Relaxed structures: Sr2TiNbO6

Biaxial strain was applied to Sr2TiNbO6 in the (001) plane. Positive strain is tensile. The atoms and the rest of the lattice relaxed, so that the only stress is the imposed one.

Sr2TiNbO6 (P4/mmm), +0.75% biaxial strain in the (001) plane, relaxed in PBE (VASP):
{"group": "P4/mmm", "cell": {"a": 4.037, "c": 7.974}, "sites": [["Nb", "1d", 0.5, 0.5, 0.5], ["O", "2e", 0, 0.5, 0.5], ["O", "2f", 0, 0.5, 0], ["O", "2h", 0.5, 0.5, 0.2489], ["Sr", "2g", 0, 0, 0.2345], ["Ti", "1c", 0.5, 0.5, 0]]}

Sr2TiNbO6 (P4/mmm), +2.25% biaxial strain in the (001) plane, relaxed in PBE (VASP):
{"group": "P4/mmm", "cell": {"a": 4.097, "c": 7.914}, "sites": [["Nb", "1d", 0.5, 0.5, 0.5], ["O", "2e", 0, 0.5, 0.5], ["O", "2f", 0, 0.5, 0], ["O", "2h", 0.5, 0.5, 0.2489], ["Sr", "2g", 0, 0, 0.2346], ["Ti", "1c", 0.5, 0.5, 0]]}

Sr2TiNbO6 (P4/mmm), +2.25% biaxial strain in the (001) plane, other dimensions held, relaxed in PBE (VASP):
{"group": "P4/mmm", "cell": {"a": 4.097, "c": 8.007}, "sites": [["Nb", "1d", 0.5, 0.5, 0.5], ["O", "2e", 0, 0.5, 0.5], ["O", "2f", 0, 0.5, 0], ["O", "2h", 0.5, 0.5, 0.2493], ["Sr", "2g", 0, 0, 0.2341], ["Ti", "1c", 0.5, 0.5, 0]]}
